Relaxed structures: In2NP

In In2NP, one N atom in 12 (site 2 of 4) was replaced by C, O or S. All runs used one cell of 48 atoms, in which the atoms and the lattice relaxed.

In2NP (P3m1), relaxed in r2SCAN:
{"group": "P3m1", "cell": {"a": 3.848, "c": 25.389}, "sites": [["In", "1a", 0, 0, 0.1225], ["In", "1a", 0, 0, 0.3718], ["In", "1a", 0, 0, 0.6215], ["In", "1a", 0, 0, 0.8719], ["In", "1b", "1/3", "2/3", 0.0141], ["In", "1b", "1/3", "2/3", 0.2648], ["In", "1b", "1/3", "2/3", 0.4783], ["In", "1b", "1/3", "2/3", 0.7633], ["N", "1a", 0, 0, 0.4567], ["N", "1b", "1/3", "2/3", 0.0996], ["N", "1b", "1/3", "2/3", 0.3508], ["N", "1b", "1/3", "2/3", 0.8487], ["P", "1a", 0, 0, 0.2232], ["P", "1a", 0, 0, 0.721], ["P", "1a", 0, 0, 0.9723], ["P", "1b", "1/3", "2/3", 0.5796]]}

In2NP (P3m1), relaxed in PBEsol:
{"group": "P3m1", "cell": {"a": 3.821, "c": 25.413}, "sites": [["In", "1a", 0, 0, 0.1291], ["In", "1a", 0, 0, 0.3781], ["In", "1a", 0, 0, 0.6278], ["In", "1a", 0, 0, 0.8779], ["In", "1b", "1/3", "2/3", 0.2366], ["In", "1b", "1/3", "2/3", 0.5212], ["In", "1b", "1/3", "2/3", 0.7344], ["In", "1b", "1/3", "2/3", 0.9855], ["N", "1a", 0, 0, 0.543], ["N", "1b", "1/3", "2/3", 0.1515], ["N", "1b", "1/3", "2/3", 0.6491], ["N", "1b", "1/3", "2/3", 0.9004], ["P", "1a", 0, 0, 0.0284], ["P", "1a", 0, 0, 0.2792], ["P", "1a", 0, 0, 0.7773], ["P", "1b", "1/3", "2/3", 0.4205]]}

In2NP (P3m1), relaxed in r2SCAN+rVV10:
{"group": "P3m1", "cell": {"a": 3.832, "c": 25.321}, "sites": [["In", "1a", 0, 0, 0.1225], ["In", "1a", 0, 0, 0.3717], ["In", "1a", 0, 0, 0.6215], ["In", "1a", 0, 0, 0.8719], ["In", "1b", "1/3", "2/3", 0.0142], ["In", "1b", "1/3", "2/3", 0.2649], ["In", "1b", "1/3", "2/3", 0.4781], ["In", "1b", "1/3", "2/3", 0.7634], ["N", "1a", 0, 0, 0.4567], ["N", "1b", "1/3", "2/3", 0.0998], ["N", "1b", "1/3", "2/3", 0.3509], ["N", "1b", "1/3", "2/3", 0.8488], ["P", "1a", 0, 0, 0.2231], ["P", "1a", 0, 0, 0.7209], ["P", "1a", 0, 0, 0.9722], ["P", "1b", "1/3", "2/3", 0.5793]]}

C substituting for N (site 2 of 4) in In2NP (P3m1), 1 in 12, spin-polarized, relaxed in r2SCAN:
{"group": "P31m", "cell": {"a": 6.637, "c": 25.646}, "sites": [["C", "1a", 0, 0, 0.4579], ["In", "1a", 0, 0, 0.1225], ["In", "1a", 0, 0, 0.373], ["In", "1a", 0, 0, 0.6205], ["In", "1a", 0, 0, 0.8724], ["In", "2b", "1/3", "2/3", 0.122], ["In", "2b", "1/3", "2/3", 0.3725], ["In", "2b", "1/3", "2/3", 0.6248], ["In", "2b", "1/3", "2/3", 0.8718], ["In", "3c", 0, 0.6648, 0.2647], ["In", "3c", 0, 0.6665, 0.0142], ["In", "3c", 0, 0.6683, 0.4776], ["In", "3c", 0, 0.67, 0.7645], ["N", "2b", "1/3", "2/3", 0.4569], ["N", "3c", 0, 0.6626, 0.3483], ["N", "3c", 0, 0.6669, 0.0985], ["N", "3c", 0, 0.6676, 0.8492], ["P", "1a", 0, 0, 0.2219], ["P", "1a", 0, 0, 0.7203], ["P", "1a", 0, 0, 0.9718], ["P", "2b", "1/3", "2/3", 0.2209], ["P", "2b", "1/3", "2/3", 0.7233], ["P", "2b", "1/3", "2/3", 0.9715], ["P", "3c", 0, 0.6609, 0.5806]]}

C substituting for N (site 2 of 4) in In2NP (P3m1), 1 in 12, spin-polarized, relaxed in PBEsol:
{"group": "P31m", "cell": {"a": 6.604, "c": 25.571}, "sites": [["C", "1a", 0, 0, 0.4581], ["In", "1a", 0, 0, 0.1225], ["In", "1a", 0, 0, 0.3731], ["In", "1a", 0, 0, 0.6202], ["In", "1a", 0, 0, 0.8724], ["In", "2b", "1/3", "2/3", 0.1219], ["In", "2b", "1/3", "2/3", 0.3726], ["In", "2b", "1/3", "2/3", 0.6249], ["In", "2b", "1/3", "2/3", 0.8716], ["In", "3c", 0, 0.6649, 0.2648], ["In", "3c", 0, 0.6664, 0.0143], ["In", "3c", 0, 0.6684, 0.4778], ["In", "3c", 0, 0.6705, 0.7645], ["N", "2b", "1/3", "2/3", 0.4571], ["N", "3c", 0, 0.6631, 0.3485], ["N", "3c", 0, 0.6669, 0.0986], ["N", "3c", 0, 0.6677, 0.8492], ["P", "1a", 0, 0, 0.2218], ["P", "1a", 0, 0, 0.7197], ["P", "1a", 0, 0, 0.9717], ["P", "2b", "1/3", "2/3", 0.2208], ["P", "2b", "1/3", "2/3", 0.7231], ["P", "2b", "1/3", "2/3", 0.9713], ["P", "3c", 0, 0.6603, 0.5803]]}

C substituting for N (site 2 of 4) in In2NP (P3m1), 1 in 12, spin-polarized, relaxed in r2SCAN+rVV10:
{"group": "P31m", "cell": {"a": 6.609, "c": 25.584}, "sites": [["C", "1a", 0, 0, 0.458], ["In", "1a", 0, 0, 0.1225], ["In", "1a", 0, 0, 0.373], ["In", "1a", 0, 0, 0.6202], ["In", "1a", 0, 0, 0.8726], ["In", "2b", "1/3", "2/3", 0.1219], ["In", "2b", "1/3", "2/3", 0.3725], ["In", "2b", "1/3", "2/3", 0.625], ["In", "2b", "1/3", "2/3", 0.8718], ["In", "3c", 0, 0.6649, 0.2648], ["In", "3c", 0, 0.6664, 0.0143], ["In", "3c", 0, 0.668, 0.4775], ["In", "3c", 0, 0.6706, 0.7646], ["N", "2b", "1/3", "2/3", 0.4569], ["N", "3c", 0, 0.6628, 0.3484], ["N", "3c", 0, 0.6669, 0.0986], ["N", "3c", 0, 0.6678, 0.8493], ["P", "1a", 0, 0, 0.2218], ["P", "1a", 0, 0, 0.7198], ["P", "1a", 0, 0, 0.9718], ["P", "2b", "1/3", "2/3", 0.2208], ["P", "2b", "1/3", "2/3", 0.7232], ["P", "2b", "1/3", "2/3", 0.9714], ["P", "3c", 0, 0.6602, 0.5803]]}

C substituting for N (site 2 of 4) in In2NP (P3m1), 1 in 12, spin-polarized, relaxed in PBE0:
{"group": "P31m", "cell": {"a": 6.61, "c": 25.631}, "sites": [["C", "1a", 0, 0, 0.4576], ["In", "1a", 0, 0, 0.1219], ["In", "1a", 0, 0, 0.3728], ["In", "1a", 0, 0, 0.6212], ["In", "1a", 0, 0, 0.8732], ["In", "2b", "1/3", "2/3", 0.1214], ["In", "2b", "1/3", "2/3", 0.3723], ["In", "2b", "1/3", "2/3", 0.6255], ["In", "2b", "1/3", "2/3", 0.8726], ["In", "3c", 0, 0.665, 0.2646], ["In", "3c", 0, 0.6665, 0.014], ["In", "3c", 0, 0.6687, 0.477], ["In", "3c", 0, 0.67, 0.7652], ["N", "2b", "1/3", "2/3", 0.4565], ["N", "3c", 0, 0.6626, 0.348], ["N", "3c", 0, 0.6668, 0.0983], ["N", "3c", 0, 0.6676, 0.8493], ["P", "1a", 0, 0, 0.2215], ["P", "1a", 0, 0, 0.7205], ["P", "1a", 0, 0, 0.9721], ["P", "2b", "1/3", "2/3", 0.2206], ["P", "2b", "1/3", "2/3", 0.7234], ["P", "2b", "1/3", "2/3", 0.9718], ["P", "3c", 0, 0.6606, 0.5805]]}

C substituting for N (site 2 of 4) in In2NP (P3m1), 1 in 12, spin-polarized, relaxed in HSE06:
{"group": "P31m", "cell": {"a": 6.614, "c": 25.645}, "sites": [["C", "1a", 0, 0, 0.4577], ["In", "1a", 0, 0, 0.1221], ["In", "1a", 0, 0, 0.3729], ["In", "1a", 0, 0, 0.621], ["In", "1a", 0, 0, 0.8727], ["In", "2b", "1/3", "2/3", 0.1216], ["In", "2b", "1/3", "2/3", 0.3724], ["In", "2b", "1/3", "2/3", 0.6253], ["In", "2b", "1/3", "2/3", 0.8721], ["In", "3c", 0, 0.665, 0.2648], ["In", "3c", 0, 0.6665, 0.0143], ["In", "3c", 0, 0.6687, 0.4771], ["In", "3c", 0, 0.6699, 0.765], ["N", "2b", "1/3", "2/3", 0.4565], ["N", "3c", 0, 0.6626, 0.348], ["N", "3c", 0, 0.6668, 0.0983], ["N", "3c", 0, 0.6676, 0.8492], ["P", "1a", 0, 0, 0.2217], ["P", "1a", 0, 0, 0.7205], ["P", "1a", 0, 0, 0.9719], ["P", "2b", "1/3", "2/3", 0.2207], ["P", "2b", "1/3", "2/3", 0.7234], ["P", "2b", "1/3", "2/3", 0.9716], ["P", "3c", 0, 0.6607, 0.5805]]}

O substituting for N (site 2 of 4) in In2NP (P3m1), 1 in 12, relaxed in r2SCAN:
{"group": "P31m", "cell": {"a": 6.7, "c": 25.205}, "sites": [["In", "1a", 0, 0, 0.122], ["In", "1a", 0, 0, 0.3704], ["In", "1a", 0, 0, 0.6218], ["In", "1a", 0, 0, 0.8714], ["In", "2b", "1/3", "2/3", 0.1224], ["In", "2b", "1/3", "2/3", 0.3703], ["In", "2b", "1/3", "2/3", 0.6201], ["In", "2b", "1/3", "2/3", 0.8715], ["In", "3c", 0, 0.6513, 0.4783], ["In", "3c", 0, 0.6655, 0.7625], ["In", "3c", 0, 0.6666, 0.014], ["In", "3c", 0, 0.6678, 0.2654], ["N", "2b", "1/3", "2/3", 0.4559], ["N", "3c", 0, 0.6663, 0.8484], ["N", "3c", 0, 0.6665, 0.1004], ["N", "3c", 0, 0.6693, 0.3533], ["O", "1a", 0, 0, 0.4563], ["P", "1a", 0, 0, 0.2241], ["P", "1a", 0, 0, 0.7214], ["P", "1a", 0, 0, 0.9727], ["P", "2b", "1/3", "2/3", 0.2248], ["P", "2b", "1/3", "2/3", 0.7202], ["P", "2b", "1/3", "2/3", 0.9728], ["P", "3c", 0, 0.6693, 0.5789]]}

O substituting for N (site 2 of 4) in In2NP (P3m1), 1 in 12, relaxed in PBEsol:
{"group": "P31m", "cell": {"a": 6.666, "c": 25.165}, "sites": [["In", "1a", 0, 0, 0.122], ["In", "1a", 0, 0, 0.3701], ["In", "1a", 0, 0, 0.6222], ["In", "1a", 0, 0, 0.8713], ["In", "2b", "1/3", "2/3", 0.1224], ["In", "2b", "1/3", "2/3", 0.3702], ["In", "2b", "1/3", "2/3", 0.6202], ["In", "2b", "1/3", "2/3", 0.8715], ["In", "3c", 0, 0.6519, 0.4782], ["In", "3c", 0, 0.6651, 0.7628], ["In", "3c", 0, 0.6666, 0.0143], ["In", "3c", 0, 0.6678, 0.2654], ["N", "2b", "1/3", "2/3", 0.456], ["N", "3c", 0, 0.6663, 0.8486], ["N", "3c", 0, 0.6665, 0.1006], ["N", "3c", 0, 0.6692, 0.353], ["O", "1a", 0, 0, 0.4565], ["P", "1a", 0, 0, 0.2238], ["P", "1a", 0, 0, 0.7215], ["P", "1a", 0, 0, 0.9725], ["P", "2b", "1/3", "2/3", 0.2245], ["P", "2b", "1/3", "2/3", 0.7201], ["P", "2b", "1/3", "2/3", 0.9725], ["P", "3c", 0, 0.6696, 0.5789]]}

O substituting for N (site 2 of 4) in In2NP (P3m1), 1 in 12, relaxed in r2SCAN+rVV10:
{"group": "P31m", "cell": {"a": 6.672, "c": 25.146}, "sites": [["In", "1a", 0, 0, 0.1221], ["In", "1a", 0, 0, 0.3703], ["In", "1a", 0, 0, 0.622], ["In", "1a", 0, 0, 0.8713], ["In", "2b", "1/3", "2/3", 0.1225], ["In", "2b", "1/3", "2/3", 0.3702], ["In", "2b", "1/3", "2/3", 0.6199], ["In", "2b", "1/3", "2/3", 0.8715], ["In", "3c", 0, 0.6521, 0.478], ["In", "3c", 0, 0.6651, 0.7627], ["In", "3c", 0, 0.6667, 0.0143], ["In", "3c", 0, 0.6678, 0.2656], ["N", "2b", "1/3", "2/3", 0.4559], ["N", "3c", 0, 0.6662, 0.8485], ["N", "3c", 0, 0.6665, 0.1007], ["N", "3c", 0, 0.6693, 0.3535], ["O", "1a", 0, 0, 0.4564], ["P", "1a", 0, 0, 0.224], ["P", "1a", 0, 0, 0.7214], ["P", "1a", 0, 0, 0.9726], ["P", "2b", "1/3", "2/3", 0.2247], ["P", "2b", "1/3", "2/3", 0.72], ["P", "2b", "1/3", "2/3", 0.9727], ["P", "3c", 0, 0.6697, 0.5786]]}

O substituting for N (site 2 of 4) in In2NP (P3m1), 1 in 12, relaxed in HSE06:
{"group": "P31m", "cell": {"a": 6.685, "c": 25.167}, "sites": [["In", "1a", 0, 0, 0.1218], ["In", "1a", 0, 0, 0.3705], ["In", "1a", 0, 0, 0.6216], ["In", "1a", 0, 0, 0.8716], ["In", "2b", "1/3", "2/3", 0.1222], ["In", "2b", "1/3", "2/3", 0.3703], ["In", "2b", "1/3", "2/3", 0.6204], ["In", "2b", "1/3", "2/3", 0.8717], ["In", "3c", 0, 0.6497, 0.4784], ["In", "3c", 0, 0.6658, 0.7626], ["In", "3c", 0, 0.6666, 0.014], ["In", "3c", 0, 0.6677, 0.2654], ["N", "2b", "1/3", "2/3", 0.4558], ["N", "3c", 0, 0.6664, 0.8483], ["N", "3c", 0, 0.6665, 0.1003], ["N", "3c", 0, 0.6692, 0.3532], ["O", "1a", 0, 0, 0.4562], ["P", "1a", 0, 0, 0.2241], ["P", "1a", 0, 0, 0.7212], ["P", "1a", 0, 0, 0.9727], ["P", "2b", "1/3", "2/3", 0.2247], ["P", "2b", "1/3", "2/3", 0.7204], ["P", "2b", "1/3", "2/3", 0.9728], ["P", "3c", 0, 0.6688, 0.5789]]}

S substituting for N (site 2 of 4) in In2NP (P3m1), 1 in 12, relaxed in r2SCAN:
{"group": "P31m", "cell": {"a": 6.732, "c": 25.404}, "sites": [["In", "1a", 0, 0, 0.1209], ["In", "1a", 0, 0, 0.3611], ["In", "1a", 0, 0, 0.6187], ["In", "1a", 0, 0, 0.873], ["In", "2b", "1/3", "2/3", 0.1201], ["In", "2b", "1/3", "2/3", 0.3682], ["In", "2b", "1/3", "2/3", 0.6266], ["In", "2b", "1/3", "2/3", 0.8719], ["In", "3c", 0, 0.6116, 0.4835], ["In", "3c", 0, 0.6632, 0.2618], ["In", "3c", 0, 0.6663, 0.0132], ["In", "3c", 0, 0.6724, 0.7643], ["N", "2b", "1/3", "2/3", 0.4554], ["N", "3c", 0, 0.665, 0.3488], ["N", "3c", 0, 0.6668, 0.0989], ["N", "3c", 0, 0.6687, 0.8493], ["P", "1a", 0, 0, 0.2231], ["P", "1a", 0, 0, 0.7192], ["P", "1a", 0, 0, 0.9731], ["P", "2b", "1/3", "2/3", 0.2213], ["P", "2b", "1/3", "2/3", 0.725], ["P", "2b", "1/3", "2/3", 0.9724], ["P", "3c", 0, 0.6578, 0.5828], ["S", "1a", 0, 0, 0.4615]]}

S substituting for N (site 2 of 4) in In2NP (P3m1), 1 in 12, relaxed in PBEsol:
{"group": "P31m", "cell": {"a": 6.698, "c": 25.35}, "sites": [["In", "1a", 0, 0, 0.121], ["In", "1a", 0, 0, 0.3615], ["In", "1a", 0, 0, 0.6184], ["In", "1a", 0, 0, 0.8727], ["In", "2b", "1/3", "2/3", 0.1202], ["In", "2b", "1/3", "2/3", 0.3682], ["In", "2b", "1/3", "2/3", 0.6268], ["In", "2b", "1/3", "2/3", 0.8714], ["In", "3c", 0, 0.6123, 0.4834], ["In", "3c", 0, 0.6634, 0.262], ["In", "3c", 0, 0.6662, 0.0136], ["In", "3c", 0, 0.6731, 0.7643], ["N", "2b", "1/3", "2/3", 0.4553], ["N", "3c", 0, 0.6652, 0.3487], ["N", "3c", 0, 0.6668, 0.099], ["N", "3c", 0, 0.6688, 0.8494], ["P", "1a", 0, 0, 0.2228], ["P", "1a", 0, 0, 0.7188], ["P", "1a", 0, 0, 0.9728], ["P", "2b", "1/3", "2/3", 0.2211], ["P", "2b", "1/3", "2/3", 0.725], ["P", "2b", "1/3", "2/3", 0.9721], ["P", "3c", 0, 0.6572, 0.5827], ["S", "1a", 0, 0, 0.4619]]}

S substituting for N (site 2 of 4) in In2NP (P3m1), 1 in 12, relaxed in r2SCAN+rVV10:
{"group": "P31m", "cell": {"a": 6.705, "c": 25.334}, "sites": [["In", "1a", 0, 0, 0.1209], ["In", "1a", 0, 0, 0.3613], ["In", "1a", 0, 0, 0.6183], ["In", "1a", 0, 0, 0.873], ["In", "2b", "1/3", "2/3", 0.1201], ["In", "2b", "1/3", "2/3", 0.3681], ["In", "2b", "1/3", "2/3", 0.6267], ["In", "2b", "1/3", "2/3", 0.8718], ["In", "3c", 0, 0.6114, 0.4832], ["In", "3c", 0, 0.6633, 0.262], ["In", "3c", 0, 0.6662, 0.0134], ["In", "3c", 0, 0.673, 0.7644], ["N", "2b", "1/3", "2/3", 0.4552], ["N", "3c", 0, 0.6651, 0.349], ["N", "3c", 0, 0.6668, 0.0991], ["N", "3c", 0, 0.6688, 0.8495], ["P", "1a", 0, 0, 0.223], ["P", "1a", 0, 0, 0.7188], ["P", "1a", 0, 0, 0.9731], ["P", "2b", "1/3", "2/3", 0.2212], ["P", "2b", "1/3", "2/3", 0.725], ["P", "2b", "1/3", "2/3", 0.9723], ["P", "3c", 0, 0.6574, 0.5825], ["S", "1a", 0, 0, 0.4617]]}

S substituting for N (site 2 of 4) in In2NP (P3m1), 1 in 12, relaxed in HSE06:
{"group": "P31m", "cell": {"a": 6.717, "c": 25.376}, "sites": [["In", "1a", 0, 0, 0.1208], ["In", "1a", 0, 0, 0.361], ["In", "1a", 0, 0, 0.6188], ["In", "1a", 0, 0, 0.8731], ["In", "2b", "1/3", "2/3", 0.12], ["In", "2b", "1/3", "2/3", 0.3682], ["In", "2b", "1/3", "2/3", 0.6266], ["In", "2b", "1/3", "2/3", 0.872], ["In", "3c", 0, 0.6116, 0.4835], ["In", "3c", 0, 0.6632, 0.2619], ["In", "3c", 0, 0.6663, 0.0133], ["In", "3c", 0, 0.6722, 0.7644], ["N", "2b", "1/3", "2/3", 0.4554], ["N", "3c", 0, 0.6652, 0.3488], ["N", "3c", 0, 0.6668, 0.0988], ["N", "3c", 0, 0.6686, 0.8492], ["P", "1a", 0, 0, 0.223], ["P", "1a", 0, 0, 0.7193], ["P", "1a", 0, 0, 0.9731], ["P", "2b", "1/3", "2/3", 0.2213], ["P", "2b", "1/3", "2/3", 0.7248], ["P", "2b", "1/3", "2/3", 0.9724], ["P", "3c", 0, 0.6578, 0.5827], ["S", "1a", 0, 0, 0.4613]]}
